Triclinic ZnInAlSeTe3 from first principles

The starting structure is a calculated one from the Open Quantum Materials Database.

How was it computed?
The geometry is from HSE06 (our DFT code, 420 eV cutoff). Values from r2SCAN (our DFT code) and r2SCAN+SOC (our DFT code) follow a separate relaxation.

Computing times, on virtual CPUs of a shared AMD EPYC server
Method | k-points | One run
HSE06 (our DFT code) | 4×4×3 | 1.9 min on 2 CPUs
r2SCAN (our DFT code) | 5×5×4 | 2.3 min on 1 CPU
r2SCAN+SOC (our DFT code) | 5×5×4 | 2.2 min on 2 CPUs
HSE12 (our DFT code) | 3×3×2 | 1.7 min on 1 CPU
One run is the wall time to compute the 7-atom cell from scratch, at fixed geometry with those k-points, plus any analysis of its bands, orbitals and charges, which differs between methods. Semilocal runs correct the energies, forces and stresses of HSE06 (our DFT code) and HSE12 (our DFT code) for a coarse k-mesh, and a single run's time leaves them out.

Where are the atoms?
data_ZnInAlSeTe3
_symmetry_space_group_name_H-M 'P1'
_symmetry_Int_Tables_number 1
_cell_length_a 5.968
_cell_length_b 5.972
_cell_length_c 7.358
_cell_angle_alpha 66.18
_cell_angle_beta 66.57
_cell_angle_gamma 89.27
loop_
_atom_site_label
_atom_site_fract_x
_atom_site_fract_y
_atom_site_fract_z
Al1 0.5189 0.4804 0.0026
Zn1 0.0019 0.0009 0.9997
Se1 0.6244 0.1159 0.2336
In1 0.7564 0.2397 0.4866
Te1 0.1601 0.6321 0.2537
Te2 0.3651 0.3988 0.7425
Te3 0.9087 0.8385 0.7433

What is known of its stability?
At 0 K, HSE06 finds no imaginary vibration at the zone centre.

What does the calculation predict?
Band gap (eV): HSE06 gives 2.10, r2SCAN gives 1.69, r2SCAN+SOC gives 1.50
Formation energy (eV/atom): HSE06 gives −0.621, r2SCAN gives −0.612, r2SCAN+SOC gives −0.606
Volume per atom (Å³): HSE06 gives 30.95, r2SCAN gives 30.88, r2SCAN+SOC gives 30.91
Harmonic-mean hole mass (m_e): r2SCAN gives 0.33, r2SCAN+SOC gives 0.26

In HSE06 the gap is direct. VdW-DF2 in the program VASP disagrees on the volume per atom, giving 34.16 Å³. PBEsol in our DFT code disagrees on the formation energy, giving −0.434 eV/atom.